Relaxed structures: SnPtS2Te2

The amount of Ga in SnPtS2Te2 was varied, by putting it in place of one Sn atom in cells of 54 and 24 atoms. In each cell the atoms and the lattice relaxed.

Ga substituting for Sn in SnPtS2Te2 (P3m1), 11.1% Ga, relaxed in r2SCAN+D3(BJ):
{"group": "R3m", "cell": {"a": 11.456, "c": 35.707}, "sites": [["Ga", "3a", 0, 0, 0.9865], ["Pt", "9b", 0.111, 0.5555, 0.8191], ["Pt", "9b", 0.111, 0.2221, 0.4859], ["Pt", "9b", 0.1111, 0.5555, 0.4859], ["S", "9b", 0.1083, 0.2166, 0.0248], ["S", "9b", 0.1104, 0.5552, 0.0254], ["S", "9b", 0.1111, 0.2221, 0.6926], ["S", "9b", 0.2169, 0.1084, 0.948], ["S", "9b", 0.2219, 0.111, 0.2803], ["S", "9b", 0.2219, 0.4439, 0.2808], ["Sn", "3a", 0, 0, 0.3201], ["Sn", "3a", 0, 0, 0.653], ["Sn", "18c", 0.004, 0.3373, 0.6531], ["Te", "3a", 0, 0, 0.1938], ["Te", "3a", 0, 0, 0.5274], ["Te", "3a", 0, 0, 0.8609], ["Te", "9b", 0.222, 0.111, 0.4441], ["Te", "9b", 0.2221, 0.4443, 0.7773], ["Te", "9b", 0.2222, 0.4444, 0.4442], ["Te", "18c", 0.0001, 0.3335, 0.8607]]}

Ga substituting for Sn in SnPtS2Te2 (P3m1), 11.1% Ga, relaxed in rVV10 (doubtful: it relaxed to a cell whose proportions differ from the given one's by over 8%):
{"group": "R3m", "cell": {"a": 11.832, "c": 33.925}, "sites": [["Ga", "3a", 0, 0, 0.9864], ["Pt", "9b", 0.111, 0.222, 0.4865], ["Pt", "9b", 0.111, 0.5555, 0.8198], ["Pt", "9b", 0.1111, 0.5555, 0.4867], ["S", "9b", 0.1068, 0.2137, 0.027], ["S", "9b", 0.11, 0.555, 0.028], ["S", "9b", 0.1109, 0.5554, 0.3617], ["S", "9b", 0.2147, 0.1073, 0.9444], ["S", "9b", 0.2218, 0.4435, 0.2769], ["S", "9b", 0.222, 0.4441, 0.9434], ["Sn", "3a", 0, 0, 0.32], ["Sn", "3a", 0, 0, 0.6523], ["Sn", "18c", 0.0042, 0.3374, 0.6528], ["Te", "3a", 0, 0, 0.1964], ["Te", "3a", 0, 0, 0.5298], ["Te", "3a", 0, 0, 0.8635], ["Te", "9b", 0.2221, 0.1111, 0.776], ["Te", "9b", 0.2222, 0.4444, 0.7758], ["Te", "9b", 0.2222, 0.4444, 0.1091], ["Te", "18c", 0.0001, 0.3334, 0.1965]]}

Ga substituting for Sn in SnPtS2Te2 (P3m1), 25% Ga, relaxed in r2SCAN+D3(BJ):
{"group": "P3m1", "cell": {"a": 7.617, "c": 11.628}, "sites": [["Ga", "1a", 0, 0, 0.3747], ["Pt", "1c", "2/3", "1/3", 0.8746], ["Pt", "3d", 0.1667, 0.3334, 0.8742], ["S", "1b", "1/3", "2/3", 0.4974], ["S", "1c", "2/3", "1/3", 0.2533], ["S", "3d", 0.1633, 0.3266, 0.2588], ["S", "3d", 0.3269, 0.1635, 0.492], ["Sn", "3d", 0.5001, 0.0001, 0.375], ["Te", "1a", 0, 0, 0.7462], ["Te", "1b", "1/3", "2/3", 0.0036], ["Te", "3d", 0.3329, 0.1664, 0.0034], ["Te", "3d", 0.5002, 0.0004, 0.7467]]}

Ga substituting for Sn in SnPtS2Te2 (P3m1), 25% Ga, relaxed in rVV10:
{"group": "P3m1", "cell": {"a": 7.84, "c": 11.313}, "sites": [["Ga", "1a", 0, 0, 0.374], ["Pt", "1c", "2/3", "1/3", 0.8737], ["Pt", "3d", 0.1668, 0.3335, 0.8734], ["S", "1b", "1/3", "2/3", 0.5039], ["S", "1c", "2/3", "1/3", 0.2478], ["S", "3d", 0.1624, 0.3248, 0.2537], ["S", "3d", 0.3257, 0.1629, 0.4987], ["Sn", "3d", 0.5002, 0.0004, 0.3751], ["Te", "1a", 0, 0, 0.7418], ["Te", "1b", "1/3", "2/3", 0.0074], ["Te", "3d", 0.3329, 0.1665, 0.0072], ["Te", "3d", 0.5001, 0.0003, 0.7424]]}

Ga substituting for Sn in SnPtS2Te2 (P3m1), 25% Ga, relaxed in HSE06+D3(BJ):
{"group": "P3m1", "cell": {"a": 7.545, "c": 11.088}, "sites": [["Ga", "1a", 0, 0, 0.3747], ["Pt", "1c", "2/3", "1/3", 0.874], ["Pt", "3d", 0.1667, 0.3334, 0.8735], ["S", "1b", "1/3", "2/3", 0.5026], ["S", "1c", "2/3", "1/3", 0.2491], ["S", "3d", 0.1633, 0.3265, 0.2549], ["S", "3d", 0.327, 0.1635, 0.4972], ["Sn", "3d", 0.5001, 0.0002, 0.3752], ["Te", "1a", 0, 0, 0.741], ["Te", "1b", "1/3", "2/3", 0.0078], ["Te", "3d", 0.3328, 0.1664, 0.0077], ["Te", "3d", 0.5003, 0.0005, 0.7417]]}
